Relaxed structures: HgMgS2

The outermost plane of Hg on both faces of a (110) film of HgMgS2 was replaced by Be, Cd or Pb. The film has 16 atoms in its cell. They relaxed, at the in-plane lattice that an earlier step gave it.

A (110) film of HgMgS2, about 11 Å thick ({100} on the underlying cubic axes), relaxed in PBEsol (GPAW):
16
Lattice="5.3561 0 0 0 5.3531 0 0 0 21.0228" pbc="T T F"
S 0 0 6.297
Hg 0 2.677 6.481
S 2.678 2.677 6.555
Mg 2.678 0 6.722
Hg 0 0 9.046
Mg 2.678 2.677 9.144
S 2.678 0 9.227
S 0 2.677 9.225
S 0 0 11.797
S 2.678 2.677 11.795
Mg 2.678 0 11.879
Hg 0 2.677 11.977
Mg 2.678 2.677 14.301
Hg 0 0 14.542
S 2.678 0 14.468
S 0 2.677 14.725

A (110) film of HgMgS2, about 11 Å thick ({100} on the underlying cubic axes), with Be for the outermost Hg, relaxed in PBEsol (GPAW):
16
Lattice="5.3561 0 0 0 5.3531 0 0 0 21.3979" pbc="T T F"
S 0 0 6.567
S 2.678 2.677 6.812
Mg 2.678 0 6.918
Be 0 2.677 7.15
Hg 0 0 9.152
S 0 2.677 9.202
Mg 2.678 2.677 9.312
S 2.678 0 9.489
S 2.678 2.677 11.909
Mg 2.678 0 12.086
S 0 0 12.196
Hg 0 2.677 12.246
Be 0 0 14.248
Mg 2.678 2.677 14.48
S 2.678 0 14.586
S 0 2.677 14.831

A (110) film of HgMgS2, about 11 Å thick ({100} on the underlying cubic axes), with Pb for the outermost Hg, relaxed in PBEsol (GPAW):
16
Lattice="5.3561 0 0 0 5.3531 0 0 0 21.3979" pbc="T T F"
Pb 0 2.677 6.044
S 0 0 6.664
S 2.678 2.677 6.788
Mg 2.678 0 7.025
S 0 2.677 9.215
Mg 2.678 2.677 9.318
Hg 0 0 9.413
S 2.678 0 9.487
S 2.678 2.677 11.911
Hg 0 2.677 11.985
Mg 2.678 0 12.08
S 0 0 12.183
Mg 2.678 2.677 14.372
S 2.678 0 14.61
S 0 2.677 14.734
Pb 0 0 15.353
